InGa4AlSb6 (Pmm2)

This crystal was derived from InGa4AlP6 (Pmm2; itself made from GaP by substitution) by replacing P by Sb.

Method
VASP relaxed the cell in HSE06, with PBE PAW potentials (Al, Ga_d, In_d, Sb_GW), a 520 eV cutoff, Gaussian smearing of 0.02 eV, 25% exact exchange screened at 0.2 1/Å, and energies, forces and stresses corrected to twice the k-points along each axis by r2SCAN's change. A copy was also relaxed with r2SCAN (VASP).

Computing times, on virtual CPUs of a shared Intel Xeon server
Method | k-points | One run
HSE06 (VASP) | 3×3×1 | 5.2 min on 6 CPUs
r2SCAN (VASP) | 6×6×2 | 4.6 min on 6 CPUs
r2SCAN+D3(BJ) (VASP) | 6×6×2 | 13 min on 4 CPUs
MS0 (VASP) | 6×6×2 | 2.9 min on 6 CPUs
HSEsol (VASP) | 4×4×1 | 6.4 min on 16 CPUs
One run is the wall time to compute the 12-atom cell from scratch, at fixed geometry with those k-points, plus any analysis of its bands, orbitals and charges, which differs between methods. Semilocal runs correct the energies, forces and stresses of HSE06 (VASP) for a coarse k-mesh, and a single run's time leaves them out.

Spin-orbit coupling is left out of the properties listed below, though the crystal holds Sb. Optical values are for the mean permittivity over polarisations, from direct transitions, broadened by 0.1 eV or more, and lack excitons, local fields and phonons. They have a k-mesh of their own (8×8×4), which can leave them a few per cent off. For HSE06 they come from its own bands, often on a coarser mesh. The onset of absorption is not the band gap. In tests on known crystals, it was typically 23% too low in PBEsol and 8% too low in r2SCAN, but 9% too high with the hybrid HSE06. The HSE06 k-mesh is coarse, which can put its gap about 0.1 eV off. A review of the runs doubts the band gap from LDA (GPAW) and PBEsol (FLEUR), as the result may owe much to the strain of another method's geometry.

Structure
The crystal is orthorhombic (Pmm2). Its primitive cell in extended XYZ format, in Å:
12
Lattice="0 4.3946 0 0 0 -4.392 -18.6382 0 0" pbc="T T T"
Al -12.554 0 0
Sb -4.558 2.197 0
Sb -7.586 0 -2.196
Sb -11.039 2.197 0
Sb -14.087 0 -2.196
Sb -17.126 2.197 0
Sb -1.523 0 -2.196
Ga -0.004 0 0
Ga -3.04 2.197 -2.196
Ga -6.077 0 0
Ga -15.608 2.197 -2.196
In -9.31 2.197 -2.196

Properties
Property | Method and value
Band gap (eV) | HSE06 gives 0.85, r2SCAN gives 0.47
Formation energy (eV/atom) | HSE06 gives −0.244, r2SCAN gives −0.226
Volume per atom (Å³) | HSE06 gives 29.98, r2SCAN gives 29.99
Onset of strong absorption (10 per μm), in eV | HSE06 gives 1.95, r2SCAN gives 1.62

In HSE06 the gap is direct; the valence edge is mainly Sb p; the conduction edge is mainly Sb s and Ga s. All-electron PBEsol in the program FLEUR disagrees on the band gap, giving 0.00 eV. LDA in the program GPAW disagrees on the band gap, giving 0.00 eV.

Stability
At 0 K, the machine-learned potential PET-MAD-S 1.6 finds no imaginary vibration in a supercell of 48 atoms.